Relaxed structures: MoV3O8

Biaxial strain was applied to MoV3O8 in the (001) plane. Positive strain is tensile. Indices refer to the conventional cell of the ordered crystal (C2/m). On the tetragonal axes of the simpler crystal in which V and Mo aren't told apart, (001) is of the type {100}. The atoms and the rest of the lattice relaxed, so that the only stress is the imposed one.

MoV3O8 (C2/m), spin-polarized, relaxed in PBEsol:
{"group": "C2/m", "cell": {"a": 9.232, "b": 5.613, "c": 4.615, "beta": 90.67}, "sites": [["Mo", "2d", 0, 0.5, 0.5], ["O", "4i", 0.1488, 0.5, 0.7998], ["O", "4i", 0.1492, 0, 0.7958], ["O", "8j", 0.1034, 0.2475, 0.2929], ["V", "2c", 0, 0, 0.5], ["V", "4e", 0.25, 0.25, 0]]}

MoV3O8 (C2/m), -1.5% biaxial strain in the (001) plane, spin-polarized, relaxed in r2SCAN:
{"group": "C2/m", "cell": {"a": 9.08, "b": 5.682, "c": 4.684, "beta": 90.72}, "sites": [["Mo", "2d", 0, 0.5, 0.5], ["O", "4i", 0.1452, 0, 0.805], ["O", "4i", 0.1465, 0.5, 0.8062], ["O", "8j", 0.1052, 0.2534, 0.3046], ["V", "2c", 0, 0, 0.5], ["V", "4e", 0.25, 0.25, 0]]}

MoV3O8 (C2/m), -1.5% biaxial strain in the (001) plane, spin-polarized, relaxed in PBEsol (doubtful):
{"group": "C2/m", "cell": {"a": 9.094, "b": 5.527, "c": 4.696, "beta": 90.64}, "sites": [["Mo", "2d", 0, 0.5, 0.5], ["O", "4i", 0.1441, 0.5, 0.8073], ["O", "4i", 0.1451, 0, 0.8017], ["O", "8j", 0.1085, 0.2466, 0.2987], ["V", "2c", 0, 0, 0.5], ["V", "4e", 0.25, 0.25, 0]]}

MoV3O8 (C2/m), -0.75% biaxial strain in the (001) plane, spin-polarized, relaxed in r2SCAN:
{"group": "C2/m", "cell": {"a": 9.15, "b": 5.725, "c": 4.645, "beta": 90.73}, "sites": [["Mo", "2d", 0, 0.5, 0.5], ["O", "4i", 0.1471, 0, 0.8017], ["O", "4i", 0.149, 0.5, 0.8024], ["O", "8j", 0.1027, 0.2543, 0.301], ["V", "2c", 0, 0, 0.5], ["V", "4e", 0.25, 0.25, 0]]}

MoV3O8 (C2/m), -0.75% biaxial strain in the (001) plane, spin-polarized, relaxed in PBEsol (doubtful):
{"group": "C2/m", "cell": {"a": 9.163, "b": 5.57, "c": 4.657, "beta": 90.67}, "sites": [["Mo", "2d", 0, 0.5, 0.5], ["O", "4i", 0.1464, 0.5, 0.8036], ["O", "4i", 0.1471, 0, 0.7987], ["O", "8j", 0.106, 0.247, 0.2958], ["V", "2c", 0, 0, 0.5], ["V", "4e", 0.25, 0.25, 0]]}

MoV3O8 (C2/m), +0.75% biaxial strain in the (001) plane, spin-polarized, relaxed in r2SCAN:
{"group": "C2/m", "cell": {"a": 9.288, "b": 5.812, "c": 4.563, "beta": 90.75}, "sites": [["Mo", "2d", 0, 0.5, 0.5], ["O", "4i", 0.1503, 0, 0.7959], ["O", "4i", 0.1534, 0.5, 0.7956], ["O", "8j", 0.0984, 0.2563, 0.2947], ["V", "2c", 0, 0, 0.5], ["V", "4e", 0.25, 0.25, 0]]}

MoV3O8 (C2/m), +0.75% biaxial strain in the (001) plane, spin-polarized, relaxed in PBEsol:
{"group": "C2/m", "cell": {"a": 9.301, "b": 5.654, "c": 4.573, "beta": 90.65}, "sites": [["Mo", "2d", 0, 0.5, 0.5], ["O", "4i", 0.1509, 0.5, 0.7967], ["O", "4i", 0.151, 0, 0.7931], ["O", "8j", 0.1012, 0.2481, 0.2901], ["V", "2c", 0, 0, 0.5], ["V", "4e", 0.25, 0.25, 0]]}

MoV3O8 (C2/m), +1.5% biaxial strain in the (001) plane, spin-polarized, relaxed in r2SCAN:
{"group": "C2/m", "cell": {"a": 9.357, "b": 5.855, "c": 4.521, "beta": 90.75}, "sites": [["Mo", "2d", 0, 0.5, 0.5], ["O", "4i", 0.1514, 0, 0.7935], ["O", "4i", 0.155, 0.5, 0.7929], ["O", "8j", 0.0966, 0.2572, 0.2922], ["V", "2c", 0, 0, 0.5], ["V", "4e", 0.25, 0.25, 0]]}

MoV3O8 (C2/m), +1.5% biaxial strain in the (001) plane, spin-polarized, relaxed in PBEsol:
{"group": "C2/m", "cell": {"a": 9.371, "b": 5.696, "c": 4.531, "beta": 90.63}, "sites": [["Mo", "2d", 0, 0.5, 0.5], ["O", "4i", 0.1526, 0, 0.791], ["O", "4i", 0.1527, 0.5, 0.7939], ["O", "8j", 0.0992, 0.2489, 0.2878], ["V", "2c", 0, 0, 0.5], ["V", "4e", 0.25, 0.25, 0]]}

MoV3O8 (C2/m), +1.5% biaxial strain in the (001) plane, other dimensions held, spin-polarized, relaxed in r2SCAN:
{"group": "C2/m", "cell": {"a": 9.357, "b": 5.855, "c": 4.604, "beta": 90.75}, "sites": [["Mo", "2d", 0, 0.5, 0.5], ["O", "4i", 0.15, 0, 0.798], ["O", "4i", 0.1531, 0.5, 0.7965], ["O", "8j", 0.0982, 0.2578, 0.297], ["V", "2c", 0, 0, 0.5], ["V", "4e", 0.25, 0.25, 0]]}

MoV3O8 (C2/m), +1.5% biaxial strain in the (001) plane, other dimensions held, spin-polarized, relaxed in PBEsol:
{"group": "C2/m", "cell": {"a": 9.371, "b": 5.696, "c": 4.616, "beta": 90.68}, "sites": [["Mo", "2d", 0, 0.5, 0.5], ["O", "4i", 0.1506, 0.5, 0.7979], ["O", "4i", 0.1509, 0, 0.7958], ["O", "8j", 0.101, 0.2493, 0.2929], ["V", "2c", 0, 0, 0.5], ["V", "4e", 0.25, 0.25, 0]]}
